Computed properties of W2Ir6SiGe3 (I4mm)

This crystal was modelled from WRu3Si2 (P4/mmm) by replacing 75% of the Si by Ge in an ordered pattern, then replacing Ru by Ir.

We optimised the atoms and lattice with plane-wave r2SCAN in VASP, keeping the symmetry. For comparison we relaxed it with PBEsol (VASP) and the machine-learned potential MACE-MPA-0.

Computing times, on virtual CPUs of a shared Intel Xeon server
Method | k-points | One run
r2SCAN (VASP) | 8×8×8 | 3.7 min on 12 CPUs
PBEsol (VASP) | 8×8×8 | 2.8 min on 6 CPUs
TM (VASP) | 8×8×8 | 4 min on 6 CPUs
MACE-MPA-0 | n/a | under 1 s on 1 CPU
One run is the wall time to compute the 12-atom cell from scratch, at fixed geometry with those k-points, plus any analysis of its bands, orbitals and charges, which differs between methods.

A machine-learned potential finds that this structure, once disturbed, distorts and gains at least 104 meV per atom. The density of states is a broadened average over interpolated bands, and can be 20% or more from the value at the Fermi level itself.

The crystal is tetragonal (I4mm). Its primitive cell in fractional coordinates:
a, b, c = 4.013, 4.013, 11.081 Å; α, β, γ = 100.43°, 100.43°, 90°
Ge 0.1705 0.1705 0.341
Ge 0.6691 0.6691 0.3382
Ge 0.3318 0.3318 0.6637
Si 0.8309 0.8309 0.6619
Ir 0.2554 0.7554 0.5108
Ir 0.7554 0.2554 0.5108
Ir 0.0855 0.5855 0.171
Ir 0.5855 0.0855 0.171
Ir 0.4086 0.9086 0.8173
Ir 0.9086 0.4086 0.8173
W 0.9996 0.9996 0.9992
W 0.499 0.499 0.998

At 0 K, MACE-MPA-0 finds a vibration that is very soft or unstable.

Method | Formation energy (eV/atom) | Volume per atom (Å³) | Density of states within 0.4 eV of E_F (states/eV per atom)
r2SCAN | −0.126 | 14.38 | 0.48
PBEsol | −0.191 | 14.24 | 0.51
MACE-MPA-0 | −0.182 | 14.53 | n/a

It has no band gap in r2SCAN, and the states at the Fermi level are mainly Ir d and W d.